Relaxed structures: SnSi5Ge6

In SnSi5Ge6, every Sn atom was replaced by Hf or Pb. Each began in the structure of SnSi5Ge6, and the atoms and the lattice relaxed within its symmetry.

SnSi5Ge6 (Cm), relaxed in PBE (VASP):
{"group": "Cm", "cell": {"a": 13.346, "b": 4.022, "c": 11.407, "beta": 115.25}, "sites": [["Ge", "2a", 0.003, 0.5, 0.8729], ["Ge", "2a", 0.0084, 0.5, 0.3913], ["Ge", "2a", 0.1536, 0, 0.2114], ["Ge", "2a", 0.1682, 0, 0.7076], ["Ge", "2a", 0.3317, 0.5, 0.0226], ["Ge", "2a", 0.335, 0.5, 0.5435], ["Si", "2a", 0.0001, 0, 0.9947], ["Si", "2a", 0.0025, 0, 0.507], ["Si", "2a", 0.1652, 0.5, 0.8261], ["Si", "2a", 0.1655, 0.5, 0.3391], ["Si", "2a", 0.3344, 0, 0.667], ["Sn", "2a", 0.3325, 0, 0.1669]]}

PbSi5Ge6 (Cm), relaxed in PBE (VASP):
{"group": "Cm", "cell": {"a": 13.415, "b": 4.036, "c": 11.496, "beta": 115.31}, "sites": [["Ge", "2a", 0.004, 0.5, 0.872], ["Ge", "2a", 0.0112, 0.5, 0.3967], ["Ge", "2a", 0.1492, 0, 0.2121], ["Ge", "2a", 0.1687, 0, 0.7073], ["Ge", "2a", 0.3314, 0.5, 0.0166], ["Ge", "2a", 0.3352, 0.5, 0.5439], ["Pb", "2a", 0.3324, 0, 0.1679], ["Si", "2a", 0.0003, 0, 0.993], ["Si", "2a", 0.003, 0, 0.5091], ["Si", "2a", 0.1649, 0.5, 0.8239], ["Si", "2a", 0.165, 0.5, 0.3405], ["Si", "2a", 0.3347, 0, 0.667]]}
